Relaxed structures: WMoN2

Biaxial strain was applied to WMoN2 in the (001) plane. Positive strain is tensile. Indices refer to the conventional cell of the ordered crystal (Cc). On the hexagonal axes of the simpler crystal in which Mo and W aren't told apart, (001) is of the type {0001}. The atoms and the rest of the lattice relaxed, so that the only stress is the imposed one.

WMoN2 (Cc), relaxed in PBE (VASP):
{"group": "Cc", "cell": {"a": 5.739, "b": 9.954, "c": 5.724, "beta": 90.09}, "sites": [["Mo", "4a", 0.0025, 0.4963, 0.0055], ["Mo", "4a", 0.2356, 0.2428, 0.5104], ["N", "4a", 0.2466, 0.0828, 0.77], ["N", "4a", 0.2531, 0.4158, 0.2681], ["N", "4a", 0.4993, 0.1675, 0.2618], ["N", "4a", 0.4998, 0.3344, 0.7375], ["W", "4a", 0.2643, 0.2566, 0.01], ["W", "4a", 0.4987, 0.4897, 0.0097]]}

WMoN2 (Cc), -1% biaxial strain in the (001) plane, relaxed in PBE (VASP):
{"group": "Cc", "cell": {"a": 5.68, "b": 9.855, "c": 5.76, "beta": 90.08}, "sites": [["Mo", "4a", 0.0023, 0.4972, 0.0052], ["Mo", "4a", 0.2375, 0.2437, 0.5106], ["N", "4a", 0.2467, 0.0826, 0.7686], ["N", "4a", 0.2528, 0.4157, 0.2669], ["N", "4a", 0.4997, 0.3342, 0.7397], ["N", "4a", 0.4999, 0.1677, 0.2624], ["W", "4a", 0.2626, 0.2549, 0.0103], ["W", "4a", 0.4985, 0.4914, 0.0093]]}

WMoN2 (Cc), -2% biaxial strain in the (001) plane, relaxed in PBE (VASP):
{"group": "Cc", "cell": {"a": 5.623, "b": 9.755, "c": 5.794, "beta": 90.07}, "sites": [["Mo", "4a", 0.2615, 0.2547, 0.9895], ["Mo", "4a", 0.4976, 0.0015, 0.4949], ["N", "4a", 0.0008, 0.1658, 0.7579], ["N", "4a", 0.0008, 0.3324, 0.2368], ["N", "4a", 0.2468, 0.0841, 0.2348], ["N", "4a", 0.2524, 0.417, 0.7333], ["W", "4a", 0.0002, 0.0075, 0.4901], ["W", "4a", 0.2398, 0.2461, 0.4897]]}

WMoN2 (Cc), -3% biaxial strain in the (001) plane, relaxed in PBE (VASP):
{"group": "Cc", "cell": {"a": 5.565, "b": 9.656, "c": 5.829, "beta": 90.05}, "sites": [["Mo", "4a", 0.2592, 0.2538, 0.9894], ["Mo", "4a", 0.4979, 0.0015, 0.4954], ["N", "4a", 0.0007, 0.3325, 0.2376], ["N", "4a", 0.0009, 0.1659, 0.7544], ["N", "4a", 0.247, 0.0841, 0.236], ["N", "4a", 0.2521, 0.417, 0.7345], ["W", "4a", 0.2422, 0.2472, 0.4896], ["W", "4a", 0.5, 0.4947, 0.9902]]}

WMoN2 (Cc), -3% biaxial strain in the (001) plane, other dimensions held, relaxed in PBE (VASP):
{"group": "Cc", "cell": {"a": 5.565, "b": 9.656, "c": 5.725, "beta": 90.1}, "sites": [["Mo", "4a", 0.2596, 0.2541, 0.9899], ["Mo", "4a", 0.4979, 0.0014, 0.4937], ["N", "4a", 0.0007, 0.3325, 0.2376], ["N", "4a", 0.0009, 0.1659, 0.7553], ["N", "4a", 0.2471, 0.0842, 0.2355], ["N", "4a", 0.2519, 0.4171, 0.7343], ["W", "4a", 0.0001, 0.006, 0.4905], ["W", "4a", 0.2418, 0.2469, 0.4902]]}
